Magnetic moments of CaFe2B2O6 (I4/mcm)

The starting structure is that of SrCu2B2O6 (I4cm), with Cu replaced by Fe, and Sr replaced by Ca.

VASP relaxed the atoms and the lattice in PBE+U, with PBE PAW potentials (B, O, Ca_pv, Fe_pv), a 520 eV cutoff, Gaussian smearing of 0.05 eV, U = 5.3 eV on Fe d and 4×4×4 k-points along the computed cell's own vectors. r2SCAN was run once at that geometry, with no U, from the same starting spins. The spins are collinear and spin–orbit coupling is left out, so no moment has an orbital part. An atom's moment is the part within a sphere round it, so the atoms' moments needn't add up to the cell's. In a test, such moments on V to Ni lay typically 0.2 to 0.4 μB from measured ordered moments. In a test, a search of spin orders like the one below ended with antiparallel spins for three in four known antiferromagnets, and with parallel ones for seven in eight ferromagnets.

Computing times, on virtual CPUs of a shared server
Method | k-points | Work | Runs | Total CPU time
PBE+U (VASP) | 4×4×4 | 1 cell of 22 atoms, relaxed | 13 | 4.7 h
r2SCAN (VASP) | 4×4×4 | 1 cell of 22 atoms, fixed geometry | 1 | 40 min
A total includes any relaxation, mostly from another method's geometry, and further runs for band edges, spin states, other properties or references, whose cells and meshes can differ.

A machine-learned potential finds that the relaxed structure, once disturbed, distorts and gains about 31 meV per atom or more. The PBE+U formation energy is against the pure elements, each relaxed by the same method but with no U on Fe. It includes the fitted corrections of Wang et al. (2021) that the Materials Project uses: −0.687 eV for each O and −2.256 eV for each Fe. In a test on known compounds, such values lay typically 0.05 eV per atom from measured enthalpies, and over 0.18 in one case of ten. It doesn't show whether the crystal is stable against other compounds.

The crystal is tetragonal (I4/mcm). Its 22-atom cell in POSCAR format:
CaFe2B2O6
1.0
-4.6215 4.6215 3.2248
4.6215 -4.6215 3.2248
4.6215 4.6215 -3.2248
B O Ca Fe
4 12 2 4
Direct
0.4554 0.9554 0.9075
0.0479 0.5479 0.0925
0.5479 0.4554 0.5
0.9554 0.0479 0.5
0.8507 0.1526 0.5
0.6526 0.3507 0.5
0.1526 0.6526 0.3019
0.3507 0.8507 0.6981
0.4189 0.1025 0.0181
0.0844 0.4008 0.9819
0.5844 0.6025 0.6836
0.9189 0.9008 0.3164
0.1025 0.0844 0.6836
0.4008 0.4189 0.3164
0.6025 0.9189 0.0181
0.9008 0.5844 0.9819
0.0016 0.0016 0
0.5016 0.5016 0
0.6362 0.1362 0.2691
0.8671 0.3671 0.7309
0.3671 0.6362 0.5
0.1362 0.8671 0.5

Spin moments in μB, in the same order of atoms:
PBE+U: −0.01 −0.01 0.01 0.01 0.06 0.06 −0.06 −0.06 0.04 0.04 −0.04 −0.04 −0.04 −0.04 0.04 0.04 0.00 0.00 3.74 3.74 −3.74 −3.74
r2SCAN: −0.01 −0.01 0.01 0.01 0.11 0.11 −0.11 −0.11 0.07 0.07 −0.07 −0.07 −0.07 −0.07 0.07 0.07 0.00 0.00 3.65 3.65 −3.65 −3.65

Property | Method and value
Net spin moment of the 22-atom cell | PBE+U gives 0.00 μB, r2SCAN gives 0.00 μB
Formation energy | PBE+U gives −2.444 eV/atom
Volume | PBE+U gives 12.52 Å³ per atom

In PBE+U the state given has antiparallel spins that cancel, and a gap at the computed k-points. Its spins started with sizes of 5 μB on Fe. The crystal was first relaxed from a start with parallel spins, and two other patterns of signs were then tried at that geometry. The lower lay 5 meV per atom of Fe below the first state, so it was relaxed in its turn and is the one given. The first had parallel spins, with a net moment of 16.00 μB for this cell. So small a difference leaves the true order open. The relaxation kept the symmetry of the atoms and their starting spins. Any distortions of under 0.02 Å were then averaged out. The crystal started in the space group I4cm and ended in I4/mcm. That change may belong to this one state at 0 K, and need not be seen in a sample.